Relaxed structures: PbCdSn2S4

One point defect at a time was put into PbCdSn2S4: S vacancy (next to 4 Pb and 2 Sn); Sn vacancy (3-fold site). The perfect cell has 32 atoms. Its lattice was held, and the atoms relaxed.

PbCdSn2S4 (Pm), relaxed in rVV10:
{"group": "Pm", "cell": {"a": 4.26, "b": 4.134, "c": 11.543, "beta": 95.61}, "sites": [["Cd", "1a", 0.041, 0, 0.3798], ["Pb", "1a", 0.0618, 0, 0.8888], ["S", "1a", 0.0127, 0, 0.6114], ["S", "1a", 0.8452, 0, 0.1509], ["S", "1b", 0.4396, 0.5, 0.3624], ["S", "1b", 0.6065, 0.5, 0.8543], ["Sn", "1b", 0.4309, 0.5, 0.1347], ["Sn", "1b", 0.5624, 0.5, 0.6177]]}

A neutral S vacancy (next to 4 Pb and 2 Sn) in PbCdSn2S4 (Pm), 32-atom cell, relaxed in r2SCAN+rVV10:
31
Lattice="8.3989 0 -0.5065 4.1994 -8.0719 -0.2533 -3.5183 0 -11.097" pbc="T T T"
Pb 4.528 -3.925 -10.494
Pb 8.709 -7.832 -10.444
Pb 0.328 -0.111 -10.241
S 6.311 -6.054 -9.963
S 6.33 -1.958 -10.019
Pb 0.31 -4.276 -9.937
S 2.13 -2.078 -9.766
S 8.809 -8.053 -7.46
Sn 2.13 -6.054 -7.47
Sn 6.429 -2.027 -7.382
Sn 6.352 -6.054 -7.34
S 4.581 -4.023 -7.169
Sn 2.229 -2.009 -7.129
S 0.41 -4.055 -6.953
S 0.381 -0.013 -6.916
Cd 8.561 -8.061 -4.794
Cd 8.561 -4.047 -4.794
Cd 4.282 -8.067 -4.584
Cd 4.282 -4.041 -4.584
S 6.825 -2.022 -4.456
S 6.877 -6.054 -4.427
S 2.548 -6.054 -4.284
S 2.626 -2.014 -4.203
S 9.252 -8.068 -2.21
Sn 10.986 -6.054 -2.21
S 9.252 -4.04 -2.21
S 4.983 -8.059 -2.037
S 4.983 -4.049 -2.037
Sn 6.657 -6.054 -1.891
Sn 6.724 -2.013 -1.89
Sn 2.524 -2.023 -1.637

A neutral S vacancy (next to 4 Pb and 2 Sn) in PbCdSn2S4 (Pm), 32-atom cell, relaxed in rVV10:
31
Lattice="8.51 0 -0.4191 4.255 -8.2674 -0.2096 -3.6937 0 -11.3196" pbc="T T T"
Pb 8.849 -8.047 -10.537
Pb 4.556 -4.062 -10.492
Pb 0.301 -0.072 -10.282
S 6.4 -6.201 -10.103
Pb 0.339 -4.354 -10.117
S 2.151 -2.119 -9.968
S -2.104 -2.014 -9.758
S 8.849 -8.244 -7.481
Sn 2.15 -6.201 -7.472
Sn 6.409 -6.201 -7.395
Sn 6.473 -2.065 -7.438
S 4.554 -4.127 -7.251
Sn 2.218 -2.069 -7.228
S 0.339 -4.157 -7.062
S 0.299 -0.007 -7.041
Cd 8.552 -4.132 -4.771
Cd 4.248 -8.259 -4.582
Cd 4.248 -4.142 -4.582
Cd 4.297 -0.002 -4.562
S 6.833 -2.064 -4.504
S 2.53 -6.201 -4.382
S 6.883 -6.201 -4.446
S 2.578 -2.07 -4.294
S 9.239 -4.132 -2.154
Sn 11.013 -6.201 -2.134
S 4.964 -8.242 -1.975
S 4.964 -4.159 -1.975
S 4.984 -0.001 -1.945
Sn 6.701 -6.201 -1.827
Sn 6.736 -2.061 -1.849
Sn 2.481 -2.073 -1.64

A neutral Sn vacancy (3-fold site) in PbCdSn2S4 (Pm), 32-atom cell, relaxed in r2SCAN+rVV10:
31
Lattice="8.3989 0 -0.5065 4.1994 -8.0719 -0.2533 -3.5183 0 -11.097" pbc="T T T"
Pb 8.701 -8.047 -10.823
Pb 4.602 -4.008 -10.742
Pb 0.403 -0.028 -10.489
Pb 0.302 -4.061 -10.317
S 6.388 -6.054 -9.982
S 6.347 -1.954 -9.988
S 2.147 -2.082 -9.735
S 2.19 -6.054 -9.565
S 8.896 -7.97 -7.359
Sn 6.272 -6.054 -7.426
Sn 6.433 -1.896 -7.408
Sn 2.233 -2.14 -7.155
S 4.242 -7.955 -7.103
S 4.242 -4.153 -7.103
Sn 2.27 -6.054 -7.031
S 0.497 -4.138 -6.853
Cd 8.607 -8.012 -4.679
Cd 8.607 -4.096 -4.679
S 2.484 -6.054 -4.527
S 6.818 -6.054 -4.455
Cd 4.213 -8.062 -4.448
Cd 4.213 -4.046 -4.448
S 6.842 -2.1 -4.439
S 2.642 -1.936 -4.185
S 9.423 -8.034 -2.203
S 9.423 -4.074 -2.203
S 5.01 -7.998 -1.968
Sn 6.751 -6.054 -1.953
S 5.01 -4.11 -1.968
Sn 6.684 -2.011 -1.906
Sn 2.485 -2.025 -1.653

A neutral Sn vacancy (3-fold site) in PbCdSn2S4 (Pm), 32-atom cell, relaxed in rVV10:
31
Lattice="8.51 0 -0.4191 4.255 -8.2674 -0.2096 -3.6937 0 -11.3196" pbc="T T T"
Pb 8.752 -8.239 -10.826
Pb 4.598 -4.118 -10.822
Pb 0.343 -0.015 -10.612
Pb 0.242 -4.162 -10.406
S 6.426 -6.201 -10.109
S 6.386 -2.034 -10.104
S 2.131 -2.099 -9.895
S 2.189 -6.201 -9.724
Sn 6.313 -6.201 -7.457
S 8.924 -8.175 -7.388
Sn 6.418 -2.004 -7.444
S 4.313 -8.182 -7.167
S 4.313 -4.22 -7.167
Sn 2.163 -2.13 -7.234
Sn 2.218 -6.201 -7.126
S 0.414 -4.226 -6.968
Cd 8.603 -8.216 -4.653
Cd 8.603 -4.185 -4.653
S 2.448 -6.201 -4.578
Cd 4.183 -8.245 -4.467
S 6.839 -6.201 -4.47
Cd 4.183 -4.156 -4.467
S 6.88 -2.135 -4.479
S 2.625 -1.998 -4.27
S 9.467 -8.214 -2.157
S 9.467 -4.187 -2.157
S 4.998 -8.199 -1.942
Sn 6.761 -6.201 -1.901
S 4.998 -4.202 -1.942
Sn 6.724 -2.042 -1.876
Sn 2.469 -2.091 -1.666
